Computed properties of NbMoSe4 (P21/m)

NbMoSe4 was modelled from WMoTe4 (P21/m; itself made from MoTe2 by substitution) by replacing Te by Se, then replacing W by Nb.

How was it computed?
We optimised the atoms and lattice with plane-wave PBE+D3(BJ) in GPAW, keeping the symmetry.

Computing times, on virtual CPUs of a shared server
Method | k-points | One run
PBE+D3(BJ) (GPAW) | 5×9×3 | 1.8 min on 6 CPUs
One run is the wall time to compute the 12-atom cell from scratch, at fixed geometry with those k-points, plus any analysis of its bands, orbitals and charges, which differs between methods.

The density of states is a broadened average over interpolated bands, and can be 20% or more from the value at the Fermi level itself.

Where are the atoms?
The crystal is monoclinic (P21/m). Its primitive cell in POSCAR format:
NbMoSe4
1.0
5.9017 0 -0.1663
0 3.3404 0
-1.3874 0 12.5732
Mo Se Nb
2 8 2
Direct
0.1943 0.25 0.0063
0.8057 0.75 0.9937
0.5417 0.75 0.3631
0.4583 0.25 0.6369
0.6102 0.25 0.1115
0.3898 0.75 0.8885
0.1282 0.75 0.1465
0.8718 0.25 0.8535
0.0404 0.25 0.365
0.9596 0.75 0.635
0.2518 0.75 0.5001
0.7482 0.25 0.4999

What does the calculation predict?
Property | PBE+D3(BJ)
Formation energy (eV/atom) | −0.688
Volume per atom (Å³) | 20.59
Density of states within 0.4 eV of E_F (states/eV per atom) | 0.40

It has no band gap in PBE+D3(BJ), and the states at the Fermi level are mainly Nb d, Se p and Mo d. The tight-binding model GFN1-xTB has no result, as it relaxes the crystal to another structure.